Relaxed structures: In2Ga2P3As

In In2Ga2P3As, a fraction x of the Ga atoms was replaced by Al. Every composition used one cell of 16 atoms with 4 of these sites, and the atoms and the lattice relaxed.

In2Ga2P3As (Cm), relaxed in PBE (VASP):
{"group": "Cm", "cell": {"a": 7.082, "b": 4.091, "c": 13.65, "beta": 99.98}, "sites": [["As", "2a", 0.1886, 0, 0.5652], ["Ga", "2a", 0.0029, 0, 0.0082], ["Ga", "2a", 0.2465, 0.5, 0.2402], ["In", "2a", 0.254, 0, 0.7622], ["In", "2a", 0.4955, 0, 0.486], ["P", "2a", 0.1876, 0.5, 0.0624], ["P", "2a", 0.4313, 0, 0.2946], ["P", "2a", 0.4436, 0.5, 0.8311]]}

In4AlGa3P6As2 (Pm), relaxed in PBE (VASP):
{"group": "Pm", "cell": {"a": 7.078, "b": 4.089, "c": 13.646, "beta": 99.98}, "sites": [["Al", "1a", 0.9968, 0, 0.9915], ["As", "1a", 0.8114, 0, 0.4348], ["As", "1b", 0.3113, 0.5, 0.4347], ["Ga", "1a", 0.2537, 0, 0.76], ["Ga", "1b", 0.4973, 0.5, 0.9919], ["Ga", "1b", 0.7535, 0.5, 0.7601], ["In", "1a", 0.5043, 0, 0.5138], ["In", "1a", 0.7464, 0, 0.2378], ["In", "1b", 0.0044, 0.5, 0.514], ["In", "1b", 0.2456, 0.5, 0.2376], ["P", "1a", 0.0561, 0, 0.1679], ["P", "1a", 0.3116, 0, 0.938], ["P", "1a", 0.5686, 0, 0.7053], ["P", "1b", 0.0687, 0.5, 0.7054], ["P", "1b", 0.5564, 0.5, 0.169], ["P", "1b", 0.8138, 0.5, 0.9383]]}

In2AlGaP3As (Pm), relaxed in PBE (VASP):
{"group": "Pm", "cell": {"a": 7.076, "b": 4.088, "c": 13.634, "beta": 100.01}, "sites": [["Al", "1a", 0.2532, 0, 0.7593], ["Al", "1a", 0.9972, 0, 0.9914], ["As", "1a", 0.8117, 0, 0.4351], ["As", "1b", 0.3114, 0.5, 0.4347], ["Ga", "1b", 0.4968, 0.5, 0.9916], ["Ga", "1b", 0.7534, 0.5, 0.7601], ["In", "1a", 0.5045, 0, 0.514], ["In", "1a", 0.7463, 0, 0.2377], ["In", "1b", 0.0049, 0.5, 0.5143], ["In", "1b", 0.2455, 0.5, 0.2375], ["P", "1a", 0.0559, 0, 0.1679], ["P", "1a", 0.3111, 0, 0.937], ["P", "1a", 0.5675, 0, 0.7057], ["P", "1b", 0.0702, 0.5, 0.7063], ["P", "1b", 0.5564, 0.5, 0.1689], ["P", "1b", 0.8138, 0.5, 0.9384]]}

In2Al2P3As (Cm), relaxed in PBE (VASP):
{"group": "Cm", "cell": {"a": 7.072, "b": 4.085, "c": 13.616, "beta": 99.99}, "sites": [["Al", "2a", 0.0029, 0, 0.0089], ["Al", "2a", 0.2468, 0.5, 0.2404], ["As", "2a", 0.1886, 0, 0.5651], ["In", "2a", 0.254, 0, 0.7626], ["In", "2a", 0.4955, 0, 0.4856], ["P", "2a", 0.1873, 0.5, 0.0622], ["P", "2a", 0.4311, 0, 0.2932], ["P", "2a", 0.4439, 0.5, 0.8321]]}
